Tetragonal Sn2CuIn from first principles

This crystal was modelled from Pd2CuIn (P4/mmm) by replacing Pd by Sn.

The geometry is from r2SCAN (500 eV cutoff) under symmetry constraints. Values from PBEsol follow a separate relaxation.

Computing times, on virtual CPUs of a shared AMD EPYC server
Method | k-points | One run
r2SCAN | 9×9×9 | 30 s on 1 CPU
PBEsol | 9×9×9 | 24 s on 1 CPU
r2SCAN+rVV10 | 9×9×9 | 17 s on 1 CPU
HSE06 | 7×7×7 | 24 s on 4 CPUs
HSE12s | 7×7×7 | 24 s on 4 CPUs
One run is the wall time to compute the 4-atom cell from scratch, at fixed geometry with those k-points, plus any analysis of its bands, orbitals and charges, which differs between methods.

A machine-learned potential finds that this structure, once disturbed, distorts and gains at least 117 meV per atom. The plasma energy is the unscreened one, from the bands' slopes on the Fermi surface, which was sampled on a fine grid of its own, and not on the k-mesh. It is not the plasmon's energy, which is shifted by transitions between bands. Among metals that have been measured, Drude fits to optical data mostly come within 10% of such values for simple and noble metals. They are up to about 40% lower for transition metals and their compounds, and lower still for strongly correlated ones. The mean over directions is a root mean square. The product ρλ of resistivity and mean free path follows from the Fermi surface alone, which was sampled on a fine grid of its own, and not on the k-mesh. It assumes one mean free path λ for all electrons, and gives neither ρ nor λ by itself. The smaller it is, the less resistivity a thin film's or wire's surfaces add. As a guide to real films it is rough: among metals that have been measured, fits to resistivity against thickness match it for some, and are larger for most, at times tenfold. The mean over directions is a harmonic one.

The crystal is tetragonal, P4/mmm (No. 123), with a = 4.601 Å, c = 4.283 Å. Its sites are Cu 1a (0, 0, 0); Sn 2e (0, 1/2, 1/2); In 1c (1/2, 1/2, 0).

Method | Formation energy (eV/atom) | Volume per atom (Å³) | Drude plasma energy (mean over directions), in eV | Resistivity times mean free path, ρλ (mean over directions), in 10⁻¹⁶ Ω m²
r2SCAN | 0.314 | 22.67 | 9.23 | 8.1
PBEsol | 0.197 | 22.20 | 9.11 | 8.0

It has no band gap in r2SCAN. It has none in HSE06 or HSE12s either.

At 0 K, PBEsol finds it unstable, with imaginary vibration at the zone centre (down to 50i cm⁻¹). In r2SCAN it is unstable against its elements.